Relaxed structures: Sn3PO4F3

In Sn3PO4F3, every P atom was replaced by N, As or Sb. Each began in the structure of Sn3PO4F3, and the atoms and the lattice relaxed within its symmetry.

Sn3PO4F3 (R3), relaxed in LDA (SIESTA):
{"group": "R3", "cell": {"a": 11.193, "c": 4.512}, "sites": [["F", "9b", 0.0688, 0.4757, 0.7309], ["O", "3a", 0, 0, 0.9388], ["O", "9b", 0.1495, 0.103, 0.4963], ["P", "3a", 0, 0, 0.5875], ["Sn", "9b", 0.1951, 0.7743, 0.7274]]}

Sn3NO4F3 (R3), relaxed in PBEsol (our DFT code):
{"group": "R3", "cell": {"a": 11.287, "c": 5.187}, "sites": [["F", "9b", 0.141, 0.3943, 0.6266], ["N", "3a", 0, 0, 0.4814], ["O", "3a", 0, 0, 0.9687], ["O", "9b", 0.0582, 0.9297, 0.4837], ["Sn", "9b", 0.1019, 0.8856, 0.943]]}

Sn3AsO4F3 (R3), relaxed in PBEsol (our DFT code) (doubtful: two programs disagree under PBEsol):
{"group": "R3", "cell": {"a": 12.087, "c": 4.711}, "sites": [["As", "3a", 0, 0, 0.4046], ["F", "9b", 0.1352, 0.4011, 0.6419], ["O", "3a", 0, 0, 0.0384], ["O", "9b", 0.0711, 0.1559, 0.5005], ["Sn", "9b", 0.0947, 0.5487, 0.5799]]}

Sn3AsO4F3 (R3), relaxed in LDA (SIESTA):
{"group": "R3", "cell": {"a": 11.416, "c": 4.576}, "sites": [["As", "3a", 0, 0, 0.4074], ["F", "9b", 0.1403, 0.4067, 0.6301], ["O", "3a", 0, 0, 0.0232], ["O", "9b", 0.0568, 0.8912, 0.4923], ["Sn", "9b", 0.0852, 0.5588, 0.6041]]}

Sn3SbO4F3 (R3), unstable to distortion according to a learned potential, relaxed in PBEsol (our DFT code):
{"group": "R3", "cell": {"a": 13.114, "c": 3.94}, "sites": [["F", "9b", 0.1238, 0.4105, 0.6192], ["O", "3a", 0, 0, 0.9869], ["O", "9b", 0.0757, 0.9069, 0.481], ["Sb", "3a", 0, 0, 0.4865], ["Sn", "9b", 0.0628, 0.5308, 0.612]]}

Sn3SbO4F3 (R3), unstable to distortion according to a learned potential, relaxed in LDA (SIESTA):
{"group": "R3", "cell": {"a": 12.377, "c": 3.957}, "sites": [["F", "9b", 0.1272, 0.4128, 0.5903], ["O", "3a", 0, 0, 0.9969], ["O", "9b", 0.0666, 0.8879, 0.4861], ["Sb", "3a", 0, 0, 0.4985], ["Sn", "9b", 0.0495, 0.532, 0.6285]]}

Sn3AsO4F3 (R3), held on the lattice of Sn3PO4F3, relaxed in r2SCAN (our DFT code) (doubtful: two programs disagree under PBEsol):
{"group": "R3", "cell": {"a": 11.954, "c": 4.64}, "sites": [["As", "3a", 0, 0, 0.2199], ["F", "9b", 0.0632, 0.2656, 0.6505], ["O", "3a", 0, 0, 0.587], ["O", "9b", 0.1559, 0.0663, 0.1216], ["Sn", "9b", 0.2076, 0.7848, 0.3809]]}

Sn3AsO4F3 (R3), held on the lattice of Sn3PO4F3, relaxed in PBEsol (our DFT code) (doubtful: two programs disagree under PBEsol):
{"group": "R3", "cell": {"a": 11.888, "c": 4.623}, "sites": [["As", "3a", 0, 0, 0.5727], ["F", "9b", 0.0649, 0.2628, 0.0025], ["O", "3a", 0, 0, 0.9455], ["O", "9b", 0.159, 0.0819, 0.479], ["Sn", "9b", 0.2052, 0.7815, 0.7237]]}

Sn3AsO4F3 (R3), held on the lattice of Sn3PO4F3, relaxed in LDA (SIESTA):
{"group": "R3", "cell": {"a": 11.196, "c": 4.51}, "sites": [["As", "3a", 0, 0, 0.2128], ["F", "9b", 0.0667, 0.2611, 0.6732], ["O", "3a", 0, 0, 0.6015], ["O", "9b", 0.1661, 0.1202, 0.1291], ["Sn", "9b", 0.1878, 0.7737, 0.3483]]}
